Crystal record: CaAgCu (P4/nmm)

This crystal was derived from CaMgCu (P4/nmm) by replacing Mg by Ag.

Method
Our DFT code relaxed the cell in r2SCAN, with our DFT code's soft PAW datasets, plane waves to 500 eV, Gaussian smearing of 0.1 eV. A copy was also relaxed with PBEsol (our DFT code).

Computing times, on virtual CPUs of a shared AMD EPYC server
Method | k-points | One run
r2SCAN (our DFT code) | 8×8×5 | 42 s on 1 CPU
PBEsol (our DFT code) | 8×8×5 | 20 s on 1 CPU
r2SCAN+rVV10 (VASP) | 8×8×5 | not given
TM (VASP) | 8×8×5 | not given
HSE06 (our DFT code) | 7×7×4 | 49 s on 4 CPUs
One run is the wall time to compute the 6-atom cell from scratch, at fixed geometry with those k-points, plus any analysis of its bands, orbitals and charges, which differs between methods.

The plasma energy is the unscreened one, from the bands' slopes on the Fermi surface, which was sampled on a fine grid of its own, and not on the k-mesh. It is not the plasmon's energy, which is shifted by transitions between bands. Among metals that have been measured, Drude fits to optical data mostly come within 10% of such values for simple and noble metals. They are up to about 40% lower for transition metals and their compounds, and lower still for strongly correlated ones. The mean over directions is a root mean square, and can be far from the value in any one direction: here the values in the basal plane and along c differ by a factor of up to 1.8. The resistivity is only the part that phonons cause in a perfect, ordered crystal, by the Boltzmann equation with harmonic phonons and no thermal expansion. In tests, half of 74 compounds measured 1.1 to 2 times r2SCAN's value, or 1.2 to 2.1 times PBEsol's, in part from their defects. A quarter measured more, carbides often several times as much, and a few about a third less than was computed. The mean over directions is the inverse of the mean conductivity, and is near a polycrystal's value.

Structure
The crystal is tetragonal (P4/nmm). Its primitive cell in POSCAR format:
CaAgCu
1.0
4.1844 0 0
0 4.1844 0
0 0 7.3088
Ag Ca Cu
2 2 2
Direct
0 0 0
0.5 0.5 0
0.5 0 0.3356
0 0.5 0.6644
0.5 0 0.7725
0 0.5 0.2275

Properties
Property | Method and value
Formation energy (eV/atom) | r2SCAN gives −0.099, PBEsol gives −0.097
Volume per atom (Å³) | r2SCAN gives 21.33, PBEsol gives 20.58
Resistivity from phonons at 300 K (mean over directions), in μΩ cm | r2SCAN gives 9.6, PBEsol gives 8.3
Drude plasma energy (mean over directions), in eV | r2SCAN gives 4.35, PBEsol gives 4.54

It has no band gap in r2SCAN. It has none in HSE06 either.

Stability
At 0 K, r2SCAN finds no imaginary vibration in a supercell of 108 atoms.